Crystal record: AuAlTe2 (P-3m1)

The starting structure is that of NiTe (P6_3/mmc), with Ni replaced by equal parts of Au and Al in one ordered arrangement.

VASP relaxed the cell in r2SCAN, with PBE PAW potentials (Al, Te, Au), a 450 eV cutoff, Gaussian smearing of 0.1 eV. A copy was also relaxed with PBEsol (Quantum ESPRESSO), the machine-learned potential MACE-MPA-0 and LAK (VASP).

Computing times, on virtual CPUs of a shared Intel Xeon server
Method | k-points | One run
r2SCAN (VASP) | 11×11×5 | not given
PBEsol (Quantum ESPRESSO) | 11×11×5 | 86 s on 1 CPU
LAK (VASP) | 11×11×5 | not given
HSE06 (VASP) | 6×6×3 | not given
MACE-MPA-0 | n/a | under 1 s on 1 CPU
One run is the wall time to compute the 4-atom cell from scratch, at fixed geometry with those k-points, plus any analysis of its bands, orbitals and charges, which differs between methods.

A machine-learned potential finds that this structure, once disturbed, distorts and gains at least 149 meV per atom. The Fermi velocity is from interpolated bands, which at times puts it 10 to 20% too low. The density of states is a broadened average over interpolated bands, and can be 20% or more from the value at the Fermi level itself.

The crystal is trigonal, P-3m1 (No. 164), with a = 4.031 Å, c = 6.977 Å. Its sites are Al 1a (0, 0, 0); Te 2d (1/3, 2/3, 0.237); Au 1b (0, 0, 1/2).

Property | r2SCAN | PBEsol | MACE-MPA-0 | LAK
Formation energy (eV/atom) | −0.110 | −0.094 | −0.129 | −0.031
Volume per atom (Å³) | 24.54 | 23.84 | 25.30 | 26.00
Density of states at E_F (states/eV per atom) | 0.33 | 0.36 | n/a | 0.34
Highest phonon at Γ (cm⁻¹) | 236 | 229 | 195 | n/a
Mean Fermi velocity (10⁵ m/s) | 6.2 | 6.9 | n/a | 5.2

It has no band gap in r2SCAN, and the states at the Fermi level are mainly Te p and Au d.

At 0 K, r2SCAN finds no imaginary vibration at the zone centre, though MACE-MPA-0 finds it unstable against strain.